Y2Sc2AlInSb6 (P2/m)

Y2Sc2AlInSb6 was derived from YScInN3 (P2/m; itself made from ScN by substitution) by replacing 50% of the In by Al in an ordered pattern, then replacing N by Sb.

VASP relaxed the cell in r2SCAN, with PBE PAW potentials (Al, Sc_sv, Y_sv, In_d, Sb), a 520 eV cutoff, Gaussian smearing of 0.1 eV. A copy was also relaxed with PBEsol (VASP) and the machine-learned potential MACE-MPA-0.

Computing times, on virtual CPUs of a shared Intel Xeon server
Method | k-points | One run
r2SCAN (VASP) | 5×9×4 | 3.1 min on 12 CPUs
PBEsol (VASP) | 5×9×4 | 4.4 min on 6 CPUs
LAK (VASP) | 5×9×4 | 20 min on 4 CPUs
HSE06 (VASP) | 3×5×2 | 11 min on 16 CPUs
MACE-MPA-0 | n/a | under 1 s on 1 CPU
One run is the wall time to compute the 12-atom cell from scratch, at fixed geometry with those k-points, plus any analysis of its bands, orbitals and charges, which differs between methods.

The density of states is a broadened average over interpolated bands, and can be 20% or more from the value at the Fermi level itself.

Method | Formation energy (eV/atom) | Volume per atom (Å³) | Bulk modulus (GPa) | Density of states within 0.4 eV of E_F (states/eV per atom)
r2SCAN | −0.704 | 27.43 | n/a | 0.36
PBEsol | −0.578 | 26.45 | n/a | 0.47
MACE-MPA-0 | −0.565 | 27.52 | 55 | n/a

It has no band gap in r2SCAN.

At 0 K, MACE-MPA-0 finds a vibration that is very soft or unstable.

{"space_group": "P2/m (No. 10)", "abc_angstrom": [7.339, 4.236, 10.588], "angles": [90, 90.18, 90], "sites": [["Sb", "2m", 0.662, 0, 0.1608], ["Sb", "2n", 0.1647, 0.5, 0.156], ["Sb", "1c", 0, 0, 0.5], ["Sb", "1h", 0.5, 0.5, 0.5], ["Sc", "2m", 0.3323, 0, 0.3353], ["Y", "2n", 0.1669, 0.5, 0.6686], ["Al", "1a", 0, 0, 0], ["In", "1e", 0.5, 0.5, 0]]}